Relaxed structures: Mo3ReS7Te

One point defect at a time was put into Mo3ReS7Te: S vacancy (site 6 of 7); Re-on-Mo antisite (site 1 of 3). The perfect cell has 36 atoms. Its lattice was held, and the atoms relaxed.

Mo3ReS7Te (P3m1), relaxed in r2SCAN+rVV10:
{"group": "P3m1", "cell": {"a": 3.185, "c": 25.494}, "sites": [["Mo", "1b", "1/3", "2/3", 0.3704], ["Mo", "1b", "1/3", "2/3", 0.8837], ["Mo", "1c", "2/3", "1/3", 0.127], ["Re", "1c", "2/3", "1/3", 0.6107], ["S", "1b", "1/3", "2/3", 0.0661], ["S", "1b", "1/3", "2/3", 0.1879], ["S", "1b", "1/3", "2/3", 0.5533], ["S", "1c", "2/3", "1/3", 0.3095], ["S", "1c", "2/3", "1/3", 0.4313], ["S", "1c", "2/3", "1/3", 0.8227], ["S", "1c", "2/3", "1/3", 0.9446], ["Te", "1b", "1/3", "2/3", 0.6928]]}

A neutral S vacancy (site 6 of 7) in Mo3ReS7Te (P3m1), 36-atom cell, relaxed in r2SCAN+rVV10:
{"group": "P31m", "cell": {"a": 5.517, "c": 25.494}, "sites": [["Mo", "1a", 0, 0, 0.8739], ["Mo", "2b", "1/3", "2/3", 0.8739], ["Mo", "3c", 0, 0.6632, 0.1164], ["Mo", "3c", 0, 0.6667, 0.6297], ["Re", "1a", 0, 0, 0.3887], ["Re", "2b", "1/3", "2/3", 0.3886], ["S", "1a", 0, 0, 0.1742], ["S", "1a", 0, 0, 0.5688], ["S", "1a", 0, 0, 0.6906], ["S", "2b", "1/3", "2/3", 0.0554], ["S", "2b", "1/3", "2/3", 0.1777], ["S", "2b", "1/3", "2/3", 0.5688], ["S", "2b", "1/3", "2/3", 0.6906], ["S", "3c", 0, 0.6666, 0.813], ["S", "3c", 0, 0.6667, 0.4461], ["S", "3c", 0, 0.6669, 0.9348], ["Te", "3c", 0, 0.6668, 0.3066]]}

A neutral Re-on-Mo antisite (site 1 of 3) in Mo3ReS7Te (P3m1), 36-atom cell, relaxed in r2SCAN+rVV10:
{"group": "P31m", "cell": {"a": 5.517, "c": 25.494}, "sites": [["Mo", "2b", "1/3", "2/3", 0.873], ["Mo", "3c", 0, 0.6667, 0.6302], ["Mo", "3c", 0, 0.6667, 0.1157], ["Re", "1a", 0, 0, 0.3894], ["Re", "1a", 0, 0, 0.873], ["Re", "2b", "1/3", "2/3", 0.3894], ["S", "1a", 0, 0, 0.0548], ["S", "1a", 0, 0, 0.1768], ["S", "1a", 0, 0, 0.5693], ["S", "1a", 0, 0, 0.6911], ["S", "2b", "1/3", "2/3", 0.0548], ["S", "2b", "1/3", "2/3", 0.1768], ["S", "2b", "1/3", "2/3", 0.5693], ["S", "2b", "1/3", "2/3", 0.6911], ["S", "3c", 0, 0.6667, 0.4466], ["S", "3c", 0, 0.6703, 0.9334], ["S", "3c", 0, 0.6703, 0.8126], ["Te", "3c", 0, 0.6666, 0.3071]]}

A neutral Re-on-Mo antisite (site 1 of 3) in Mo3ReS7Te (P3m1), 36-atom cell, relaxed in rVV10:
{"group": "P31m", "cell": {"a": 5.596, "c": 25.519}, "sites": [["Mo", "2b", "1/3", "2/3", 0.1272], ["Mo", "3c", 0, 0.3333, 0.8851], ["Mo", "3c", 0, 0.3333, 0.3694], ["Re", "1a", 0, 0, 0.1272], ["Re", "1a", 0, 0, 0.6097], ["Re", "2b", "1/3", "2/3", 0.6097], ["S", "1a", 0, 0, 0.3079], ["S", "1a", 0, 0, 0.4311], ["S", "1a", 0, 0, 0.8232], ["S", "1a", 0, 0, 0.9466], ["S", "2b", "1/3", "2/3", 0.3078], ["S", "2b", "1/3", "2/3", 0.4311], ["S", "2b", "1/3", "2/3", 0.8233], ["S", "2b", "1/3", "2/3", 0.9467], ["S", "3c", 0, 0.33, 0.1884], ["S", "3c", 0, 0.33, 0.066], ["S", "3c", 0, 0.3333, 0.5516], ["Te", "3c", 0, 0.3334, 0.6938]]}
